Computed properties of Rh8FeCo (Cmmm)

Rh8FeCo was built from Rh4Co (I4/mmm) by replacing 50% of the Co by Fe in an ordered pattern.

How was it computed?
The geometry is from PBEsol (VASP, 450 eV cutoff) under symmetry constraints. Single-point runs followed with r2SCAN (VASP) and MS-B86bl (VASP). Values from the machine-learned potential MACE-MPA-0 follow a separate relaxation.

Computing times, on virtual CPUs of a shared AMD EPYC server
Method | k-points | One run
PBEsol (VASP) | 8×8×8 | not given
r2SCAN (VASP) | 8×8×8 | not given
MS-B86bl (VASP) | 8×8×8 | not given
MACE-MPA-0 | n/a | under 1 s on 1 CPU
PBEsol+DMFT (w2dynamics) | 10×10×10 | 29 min on 16 CPUs
One run is the wall time to compute the 10-atom cell from scratch, at fixed geometry with those k-points, plus any analysis of its bands, orbitals and charges, which differs between methods. DMFT's k-points and times are for primitive cells, which can have fewer atoms, and one run covers its bands and all the iterations of its loop.

MS-B86bl is a meta-GGA “made simple”, meant for molecules on metals. The density of states is a broadened average over interpolated bands, and can be 20% or more from the value at the Fermi level itself. The spins were started parallel, and another order may lie lower.

Where are the atoms?
data_Rh8FeCo
_symmetry_space_group_name_H-M 'Cmmm'
_symmetry_Int_Tables_number 65
_cell_length_a 3.757
_cell_length_b 18.402
_cell_length_c 3.757
_cell_angle_alpha 90
_cell_angle_beta 90
_cell_angle_gamma 90
loop_
_atom_site_label
_atom_site_fract_x
_atom_site_fract_y
_atom_site_fract_z
Fe1 0 0 0
Co1 0 0.5 0.5
Rh1 0 0.1991 0
Rh2 0 0.3014 0.5
Rh3 0 0.4054 0
Rh4 0 0.0946 0.5

What does the calculation predict?
Formation energy (eV/atom): PBEsol gives 0.007, MACE-MPA-0 gives 0.006
Spin moment per atom (μB): PBEsol gives 0.43, r2SCAN gives 0.65, MS-B86bl gives 0.49
Volume per atom (Å³): PBEsol gives 12.99, MACE-MPA-0 gives 13.78
Bulk modulus (GPa): MACE-MPA-0 gives 247
Density of states within 0.4 eV of E_F (states/eV per atom): PBEsol gives 1.34, r2SCAN gives 1.15, MS-B86bl gives 1.17

It has no band gap in PBEsol, and the states at the Fermi level are mainly Rh d. Dynamical mean-field theory (PBEsol+DMFT in w2dynamics; U = 7.3 eV and J = 0.88 eV on Co d; U = 6.6 eV and J = 0.82 eV on Fe d; U = 4.5 eV and J = 0.67 eV on Rh d) describes the paramagnet at 600 K. Such results depend on U and J. The paramagnet is a metal whose carriers scatter off the localised d electrons of Fe, so no mass enhancement is given. It has unscreened d moments of up to 2.2 μB.

What is known of its stability?
At 0 K, MACE-MPA-0 finds no imaginary vibration in a supercell of 40 atoms. Its PBEsol energy of mixing from Rh4Co and Rh4Fe in the I4/mmm structure is −7 meV/atom.